Relaxed structures: Cd2Ge2P3As

In Cd2Ge2P3As, a fraction x of the Ge atoms was replaced by Sn. Every composition used one cell of 8 atoms with 2 of these sites, and the atoms and the lattice relaxed.

Cd2Ge2P3As (C2), relaxed in GAM (VASP):
{"group": "C2", "cell": {"a": 12.531, "b": 5.882, "c": 5.933, "beta": 117.68}, "sites": [["As", "2a", 0, 0.7114, 0], ["Cd", "4c", 0.1296, 0.0005, 0.8678], ["Ge", "4c", 0.1274, 0.4847, 0.3833], ["P", "2b", 0, 0.277, 0.5], ["P", "4c", 0.2493, 0.2374, 0.289]]}

Cd2SnGeP3As (P1), relaxed in PBEsol (VASP):
8
Lattice="6.3652 -2.9168 0.0516 6.3672 2.921 0.0599 -2.7248 0.0066 5.2049" pbc="T T T"
Cd 10.733 -0.011 0.781
P 2.498 1.311 1.463
Sn 6.932 -0.069 2.045
P 4.904 -1.413 2.699
Ge 3.067 -0.081 3.266
P 1.254 -1.442 3.861
Cd -0.713 0.004 4.546
As 3.626 1.358 5.15

Cd2SnGeP3As (P1), relaxed in GAM (VASP):
8
Lattice="6.4573 -2.9815 0.0303 6.4615 2.9905 0.0356 -2.7845 0.0028 5.3312" pbc="T T T"
Cd 10.885 0.003 0.769
P 2.503 1.34 1.528
Sn 7.03 -0.078 2.077
P 4.969 -1.396 2.742
Ge 3.093 -0.092 3.312
P 1.278 -1.48 3.896
Cd -0.734 0.01 4.643
As 3.662 1.341 5.254

Cd2Sn2P3As (C2), relaxed in r2SCAN (VASP):
{"group": "C2", "cell": {"a": 13.132, "b": 5.971, "c": 6.0, "beta": 116.96}, "sites": [["As", "2a", 0, 0.7403, 0], ["Cd", "4c", 0.1294, 0.9978, 0.8697], ["P", "2b", 0, 0.248, 0.5], ["P", "4c", 0.2496, 0.2383, 0.2601], ["Sn", "4c", 0.1258, 0.4866, 0.3789]]}

Cd2Sn2P3As (C2), relaxed in PBEsol (VASP):
{"group": "C2", "cell": {"a": 13.092, "b": 5.929, "c": 5.961, "beta": 116.87}, "sites": [["As", "2a", 0, 0.7445, 0], ["Cd", "4c", 0.1297, 0.9979, 0.8693], ["P", "2b", 0, 0.2445, 0.5], ["P", "4c", 0.2495, 0.238, 0.2567], ["Sn", "4c", 0.1257, 0.4864, 0.3789]]}
